Tetragonal SrLa2AlC from first principles

This crystal was modelled from SrLa2AlO (P4/mmm) by replacing O by C.

We optimised the atoms and lattice with plane-wave r2SCAN in our DFT code, keeping the symmetry. For comparison we relaxed it with the hybrid HSE06 (our DFT code).

Computing times, on virtual CPUs of a shared AMD EPYC server
Method | k-points | One run
r2SCAN (our DFT code) | 8×8×8 | 53 s on 1 CPU
r2SCAN+D4 (our DFT code) | 8×8×8 | 33 s on 1 CPU
OFR2 (VASP) | 8×8×8 | not given
HSE06 (our DFT code) | 7×7×7 | 39 s on 4 CPUs
One run is the wall time to compute the 5-atom cell from scratch, at fixed geometry with those k-points, plus any analysis of its bands, orbitals and charges, which differs between methods.

A machine-learned potential finds that this structure, once disturbed, distorts and gains at least 26 meV per atom. The formation energy's elemental references include diamond-cubic C. The plasma energy is the unscreened one, from the bands' slopes on the Fermi surface, which was sampled on a fine grid of its own, and not on the k-mesh. It is not the plasmon's energy, which is shifted by transitions between bands. Among metals that have been measured, Drude fits to optical data mostly come within 10% of such values for simple and noble metals. They are up to about 40% lower for transition metals and their compounds, and lower still for strongly correlated ones. The mean over directions is a root mean square. The product ρλ of resistivity and mean free path follows from the Fermi surface alone, which was sampled on a fine grid of its own, and not on the k-mesh. It assumes one mean free path λ for all electrons, and gives neither ρ nor λ by itself. The smaller it is, the less resistivity a thin film's or wire's surfaces add. As a guide to real films it is rough: among metals that have been measured, fits to resistivity against thickness match it for some, and are larger for most, at times tenfold. The mean over directions is a harmonic one. HSE06 tends to make a metal's bands too wide and its moments too large, so a GGA is often nearer to measurement.

data_SrLa2AlC
_symmetry_space_group_name_H-M 'P4/mmm'
_symmetry_Int_Tables_number 123
_cell_length_a 5.181
_cell_length_b 5.181
_cell_length_c 5.397
_cell_angle_alpha 90
_cell_angle_beta 90
_cell_angle_gamma 90
loop_
_atom_site_label
_atom_site_fract_x
_atom_site_fract_y
_atom_site_fract_z
C1 0 0 0.5
Al1 0.5 0.5 0
Sr1 0 0 0
La1 0 0.5 0.5

At 0 K, PBEsol in our DFT code finds it unstable, with imaginary vibration at the zone centre (down to 309i cm⁻¹).

Method | Formation energy (eV/atom) | Volume per atom (Å³) | Drude plasma energy (mean over directions), in eV | Resistivity times mean free path, ρλ (mean over directions), in 10⁻¹⁶ Ω m²
r2SCAN | −0.131 | 28.97 | 3.13 | 16.8
HSE06 | −0.045 | 29.04 | n/a | n/a

It has no band gap in r2SCAN, and the states at the Fermi level are mainly Al p and La d. It has none in HSE06 either.